Relaxed structures: ZrTiN2

One point defect at a time was put into ZrTiN2: N vacancy (next to 2 Ti and 4 Zr); Zr-on-Ti antisite; Zr vacancy. The perfect cell has 32 atoms. Its lattice was held, and the atoms relaxed.

A neutral N vacancy (next to 2 Ti and 4 Zr) in ZrTiN2 (P4/mmm), 32-atom cell, relaxed in PBEsol (VASP):
{"group": "I4/mmm", "cell": {"a": 8.824, "c": 8.801}, "sites": [["N", "2a", 0, 0, 0], ["N", "4c", 0, 0.5, 0], ["N", "8h", 0.2495, 0.2495, 0.5], ["N", "16n", 0, 0.2491, 0.2499], ["Ti", "4d", 0, 0.5, 0.25], ["Ti", "4e", 0, 0, 0.2372], ["Ti", "8f", 0.25, 0.25, 0.25], ["Zr", "8i", 0, 0.2508, 0], ["Zr", "8j", 0, 0.253, 0.5]]}

A neutral Zr-on-Ti antisite in ZrTiN2 (P4/mmm), 32-atom cell, relaxed in PBEsol (VASP):
{"group": "I4/mmm", "cell": {"a": 8.824, "c": 8.801}, "sites": [["N", "4d", 0, 0.5, 0.25], ["N", "4e", 0, 0, 0.2559], ["N", "8f", 0.25, 0.25, 0.25], ["N", "8i", 0, 0.256, 0], ["N", "8j", 0, 0.2496, 0.5], ["Ti", "2b", 0, 0, 0.5], ["Ti", "4c", 0, 0.5, 0], ["Ti", "8h", 0.2466, 0.2466, 0.5], ["Zr", "2a", 0, 0, 0], ["Zr", "16n", 0, 0.2513, 0.2515]]}

A neutral Zr vacancy in ZrTiN2 (P4/mmm), 32-atom cell, relaxed in PBEsol (VASP):
{"group": "I4/mmm", "cell": {"a": 8.824, "c": 8.801}, "sites": [["N", "4d", 0, 0.5, 0.25], ["N", "4e", 0, 0, 0.2475], ["N", "8f", 0.25, 0.25, 0.25], ["N", "8i", 0, 0.2519, 0], ["N", "8j", 0, 0.2502, 0.5], ["Ti", "16n", 0, 0.2393, 0.2432], ["Zr", "2b", 0, 0, 0.5], ["Zr", "4c", 0, 0.5, 0], ["Zr", "8h", 0.2448, 0.2448, 0]]}
